Tetragonal Mg3HfNi4 from first principles

The starting structure is a calculated one from the Alexandria database (agm005989809).

The geometry is from r2SCAN (our DFT code, 500 eV cutoff) under symmetry constraints. Single-point runs followed with the hybrid HSE06 (our DFT code). Values from PBEsol (our DFT code) and the machine-learned potential MACE-MPA-0 follow a separate relaxation.

Computing times, on virtual CPUs of a shared AMD EPYC server
Method | k-points | One run
r2SCAN (our DFT code) | 12×12×3 | 54 s on 1 CPU
r2SCAN (VASP) | 12×12×3 | not given
PBEsol (our DFT code) | 12×12×3 | 33 s on 1 CPU
r2SCAN (our DFT code, second run) | 12×12×3 | 34 s on 1 CPU
HSE06 (our DFT code) | 11×11×3 | 31 s on 8 CPUs
HISS (our DFT code) | 11×11×3 | 29 s on 8 CPUs
MACE-MPA-0 | n/a | under 1 s on 1 CPU
PBEsol+DMFT (w2dynamics) | 12×12×4 | not given
One run is the wall time to compute the 8-atom cell from scratch, at fixed geometry with those k-points, plus any analysis of its bands, orbitals and charges, which differs between methods. DMFT's k-points and times are for primitive cells, which can have fewer atoms, and one run covers its bands and all the iterations of its loop.

The properties listed below are for a state with no moment on Ni. HSE06 tends to make a metal's bands too wide and its moments too large, so a GGA is often nearer to measurement. The density of states is a broadened average over interpolated bands, and can be 20% or more from the value at the Fermi level itself.

Property | r2SCAN | HSE06 | PBEsol | MACE-MPA-0
Formation energy (eV/atom) | −0.186 | n/a | −0.207 | −0.246
Volume per atom (Å³) | 14.45 | n/a | 14.32 | 14.85
Bulk modulus (GPa) | n/a | n/a | 104 | 87
Density of states at E_F (states/eV per atom) | 0.65 | 0.53 | 0.67 | n/a
Highest phonon at Γ (cm⁻¹) | n/a | n/a | 339 | 299

It has no band gap in r2SCAN. It has none in HSE06 or HISS either. Dynamical mean-field theory (PBEsol+DMFT in w2dynamics; U = 8.5 eV and J = 0.93 eV on Ni d) describes the paramagnet at 600 K. Such results depend on U and J. The paramagnet is a Fermi liquid. It has a mass enhancement of 1.2 and no large unscreened d moment.

At 0 K, MACE-MPA-0 finds no imaginary vibration in a supercell of 32 atoms.

The crystal is tetragonal (P4/mmm). Its primitive cell in extended XYZ format, in Å:
8
Lattice="3.112 0 0 0 3.112 0 0 0 11.9353" pbc="T T T"
Mg 0 0 0
Mg 0 0 2.908
Mg 0 0 9.027
Ni 1.556 1.556 1.447
Ni 1.556 1.556 10.489
Ni 1.556 1.556 4.498
Ni 1.556 1.556 7.437
Hf 0 0 5.968